Relaxed structures: SrGa2H2

In SrGa2H2, every Ga atom was replaced by Al or In. Each began in the structure of SrGa2H2, and the atoms and the lattice relaxed within its symmetry.

SrGa2H2 (P-3m1), relaxed in LDA (Quantum ESPRESSO):
{"group": "P-3m1", "cell": {"a": 4.299, "c": 4.502}, "sites": [["Ga", "2d", "1/3", "2/3", 0.4657], ["H", "2d", "1/3", "2/3", 0.0918], ["Sr", "1a", 0, 0, 0]]}

SrAl2H2 (P-3m1), relaxed in LDA (Quantum ESPRESSO):
{"group": "P-3m1", "cell": {"a": 4.455, "c": 4.474}, "sites": [["Al", "2d", "1/3", "2/3", 0.4642], ["H", "2d", "1/3", "2/3", 0.0793], ["Sr", "1a", 0, 0, 0]]}

SrIn2H2 (P-3m1), relaxed in LDA (Quantum ESPRESSO):
{"group": "P-3m1", "cell": {"a": 4.708, "c": 4.663}, "sites": [["H", "2d", "1/3", "2/3", 0.0559], ["In", "2d", "1/3", "2/3", 0.4581], ["Sr", "1a", 0, 0, 0]]}

SrAl2H2 (P-3m1), held on the lattice of SrGa2H2, relaxed in PBEsol (VASP):
{"group": "P-3m1", "cell": {"a": 4.354, "c": 4.581}, "sites": [["Al", "2d", "1/3", "2/3", 0.462], ["H", "2d", "1/3", "2/3", 0.0867], ["Sr", "1a", 0, 0, 0]]}

SrAl2H2 (P-3m1), held on the lattice of SrGa2H2, relaxed in LDA (Quantum ESPRESSO):
{"group": "P-3m1", "cell": {"a": 4.298, "c": 4.501}, "sites": [["Al", "2d", "1/3", "2/3", 0.4624], ["H", "2d", "1/3", "2/3", 0.0824], ["Sr", "1a", 0, 0, 0]]}
